Relaxed structures: In2GaSbAs2

One point defect at a time was put into In2GaSbAs2: As-on-Sb antisite; As-on-Ga antisite; In interstitial. The perfect cell has 24 atoms. Its lattice was held, and the atoms relaxed.

In2GaSbAs2 (P3m1), relaxed in PBE+D3(BJ) (CP2K):
{"group": "P3m1", "cell": {"a": 4.343, "c": 10.632}, "sites": [["As", "1a", 0, 0, 0.0053], ["As", "1b", "1/3", "2/3", 0.6731], ["Ga", "1a", 0, 0, 0.2372], ["In", "1b", "1/3", "2/3", 0.9226], ["In", "1c", "2/3", "1/3", 0.5896], ["Sb", "1c", "2/3", "1/3", 0.3222]]}

A neutral As-on-Sb antisite in In2GaSbAs2 (P3m1), 24-atom cell, relaxed in PBE (VASP):
{"group": "P3m1", "cell": {"a": 8.768, "c": 10.733}, "sites": [["As", "1a", 0, 0, 0.6794], ["As", "1b", "1/3", "2/3", 0.9969], ["As", "1c", "2/3", "1/3", 0.3231], ["As", "3d", 0.1651, 0.3302, 0.3301], ["As", "3d", 0.3303, 0.1651, 0.9914], ["Ga", "1b", "1/3", "2/3", 0.7632], ["Ga", "3d", 0.3201, 0.16, 0.7584], ["In", "1a", 0, 0, 0.4234], ["In", "1c", "2/3", "1/3", 0.0714], ["In", "3d", 0.1658, 0.3316, 0.0796], ["In", "3d", 0.5001, 0.0003, 0.4102], ["Sb", "3d", 0.0001, 0.5, 0.6779]]}

A neutral As-on-Sb antisite in In2GaSbAs2 (P3m1), 24-atom cell, relaxed in PBE+D3(BJ) (CP2K):
{"group": "P3m1", "cell": {"a": 8.685, "c": 10.632}, "sites": [["As", "1a", 0, 0, 0.6797], ["As", "1b", "1/3", "2/3", 0.9979], ["As", "1c", "2/3", "1/3", 0.3223], ["As", "3d", 0.1648, 0.3297, 0.3298], ["As", "3d", 0.3303, 0.1651, 0.9913], ["Ga", "1b", "1/3", "2/3", 0.7647], ["Ga", "3d", 0.32, 0.16, 0.7587], ["In", "1a", 0, 0, 0.4242], ["In", "1c", "2/3", "1/3", 0.0708], ["In", "3d", 0.1656, 0.3313, 0.0795], ["In", "3d", 0.5001, 0.0002, 0.4097], ["Sb", "3d", 0.0002, 0.5001, 0.6777]]}

A neutral As-on-Ga antisite in In2GaSbAs2 (P3m1), 24-atom cell, relaxed in PBE (VASP):
{"group": "P3m1", "cell": {"a": 8.768, "c": 10.733}, "sites": [["As", "1b", "1/3", "2/3", 0.7604], ["As", "1b", "1/3", "2/3", 0.998], ["As", "1c", "2/3", "1/3", 0.3252], ["As", "3d", 0.1669, 0.3337, 0.3273], ["As", "3d", 0.3339, 0.1669, 0.9957], ["Ga", "3d", 0.329, 0.1645, 0.7652], ["In", "1a", 0, 0, 0.409], ["In", "1c", "2/3", "1/3", 0.0773], ["In", "3d", 0.1653, 0.3305, 0.078], ["In", "3d", 0.5005, 0.001, 0.4088], ["Sb", "1a", 0, 0, 0.6763], ["Sb", "3d", 0.5071, 0.0142, 0.6764]]}

A neutral As-on-Ga antisite in In2GaSbAs2 (P3m1), 24-atom cell, relaxed in PBE+D3(BJ) (CP2K):
{"group": "P3m1", "cell": {"a": 8.685, "c": 10.632}, "sites": [["As", "1a", 0, 0, 0.7599], ["As", "1a", 0, 0, 0.9983], ["As", "1b", "1/3", "2/3", 0.3249], ["As", "3d", 0.0003, 0.5002, 0.9961], ["As", "3d", 0.3327, 0.1663, 0.3274], ["Ga", "3d", 0.5025, 0.005, 0.7654], ["In", "1b", "1/3", "2/3", 0.0768], ["In", "1c", "2/3", "1/3", 0.4084], ["In", "3d", 0.1672, 0.3344, 0.409], ["In", "3d", 0.3357, 0.1678, 0.078], ["Sb", "1c", "2/3", "1/3", 0.6755], ["Sb", "3d", 0.1742, 0.3483, 0.6761]]}

A neutral In interstitial in In2GaSbAs2 (P3m1), 24-atom cell, relaxed in PBE (VASP):
25
Lattice="8.768 0 0 -4.384 7.5933 0 0 0 10.7329" pbc="T T T"
As -2.192 3.816 0.025
As -4.366 7.583 0.024
As -0.018 7.583 0.024
As 2.192 3.796 0.399
In 6.576 1.264 0.738
In 2.192 1.202 0.987
In -0.055 5.094 0.985
In 4.439 5.094 0.985
As 6.576 1.263 3.401
As 2.192 1.238 3.654
As -0.027 5.079 3.653
As 4.411 5.079 3.653
In -0.098 2.478 4.415
In 4.482 2.478 4.415
In 2.192 6.436 4.42
In -2.192 6.33 4.54
Ga 2.192 3.794 5.669
Sb -0.093 2.477 7.344
Sb 4.477 2.477 7.344
Sb 2.192 6.435 7.347
Sb -2.192 6.327 7.371
Ga -2.192 3.832 8.281
Ga -4.353 7.576 8.281
Ga -0.031 7.576 8.281
In 2.192 3.796 8.542

A neutral In interstitial in In2GaSbAs2 (P3m1), 24-atom cell, relaxed in PBE+D3(BJ) (CP2K):
25
Lattice="8.6851 0 0 -4.3425 7.5215 0 0 0 10.6318" pbc="T T T"
As -2.171 3.792 0.022
As -4.317 7.509 0.026
As -0.025 7.509 0.026
As 2.171 3.763 0.416
In 6.514 1.256 0.688
In 2.171 1.191 0.989
In -0.057 5.048 0.988
In 4.399 5.048 0.988
As 6.514 1.249 3.329
As 2.171 1.231 3.63
As -0.022 5.025 3.629
As 4.364 5.025 3.629
In -0.111 2.443 4.377
In 4.454 2.443 4.377
In 2.171 6.389 4.379
In -2.171 6.269 4.487
Ga 2.171 3.754 5.61
Sb -0.094 2.453 7.277
Sb 4.437 2.453 7.277
Sb -2.171 6.27 7.288
Sb 2.171 6.376 7.278
Ga -2.171 3.804 8.199
Ga -4.307 7.501 8.204
Ga -0.035 7.501 8.204
In 2.171 3.761 8.475
